Relaxed structures: Sc3AlN4

In Sc3AlN4, one N atom in 16 (next to 1 Al and 5 Sc) was replaced by C, O or S. All runs used one cell of 32 atoms, in which the atoms and the lattice relaxed.

C substituting for N (next to 1 Al and 5 Sc) in Sc3AlN4 (Cmmm), 1 in 16, relaxed in PBEsol (VASP):
{"group": "Fmm2", "cell": {"a": 6.211, "b": 12.394, "c": 17.637}, "sites": [["Al", "4a", 0, 0, 0.2503], ["Al", "4a", 0, 0, 0.7495], ["Al", "8c", 0, 0.2498, 0.4992], ["C", "4a", 0, 0, 0.6269], ["N", "4a", 0, 0, 0.1271], ["N", "4a", 0, 0, 0.373], ["N", "4a", 0, 0, 0.8732], ["N", "8c", 0, 0.25, 0.3767], ["N", "8c", 0, 0.25, 0.1232], ["N", "16e", 0.2479, 0.1194, 0.2507], ["N", "16e", 0.2487, 0.1323, 0.9995], ["Sc", "4a", 0, 0, 0.4997], ["Sc", "4a", 0, 0, 0], ["Sc", "8c", 0, 0.2494, 0.7506], ["Sc", "16e", 0.2477, 0.1261, 0.1249], ["Sc", "16e", 0.2499, 0.1249, 0.375]]}

O substituting for N (next to 1 Al and 5 Sc) in Sc3AlN4 (Cmmm), 1 in 16, relaxed in PBEsol (VASP):
{"group": "Fmm2", "cell": {"a": 6.174, "b": 12.317, "c": 17.677}, "sites": [["Al", "4a", 0, 0, 0.2405], ["Al", "4a", 0, 0, 0.75], ["Al", "8c", 0, 0.2498, 0.5007], ["N", "4a", 0, 0, 0.1265], ["N", "4a", 0, 0, 0.6268], ["N", "4a", 0, 0, 0.8734], ["N", "8c", 0, 0.2498, 0.8766], ["N", "8c", 0, 0.2499, 0.1232], ["N", "16e", 0.2471, 0.1165, 0.2506], ["N", "16e", 0.2489, 0.1319, 0.4997], ["O", "4a", 0, 0, 0.3775], ["Sc", "4a", 0, 0, 0.0004], ["Sc", "4a", 0, 0, 0.5034], ["Sc", "8c", 0, 0.2494, 0.2496], ["Sc", "16e", 0.2479, 0.1259, 0.8753], ["Sc", "16e", 0.2494, 0.1257, 0.6247]]}

S substituting for N (next to 1 Al and 5 Sc) in Sc3AlN4 (Cmmm), 1 in 16, relaxed in PBEsol (VASP):
{"group": "Fmm2", "cell": {"a": 6.277, "b": 12.506, "c": 17.735}, "sites": [["Al", "4a", 0, 0, 0.237], ["Al", "4a", 0, 0, 0.7491], ["Al", "8c", 0, 0.2482, 0.5041], ["N", "4a", 0, 0, 0.1261], ["N", "4a", 0, 0, 0.628], ["N", "4a", 0, 0, 0.8738], ["N", "8c", 0, 0.2474, 0.3769], ["N", "8c", 0, 0.2497, 0.1223], ["N", "16e", 0.2483, 0.1191, 0.7489], ["N", "16e", 0.2497, 0.1321, 0.5009], ["S", "4a", 0, 0, 0.3693], ["Sc", "4a", 0, 0, 0.0008], ["Sc", "4a", 0, 0, 0.5079], ["Sc", "8c", 0, 0.2474, 0.2481], ["Sc", "16e", 0.2332, 0.1323, 0.8763], ["Sc", "16e", 0.2494, 0.126, 0.6252]]}
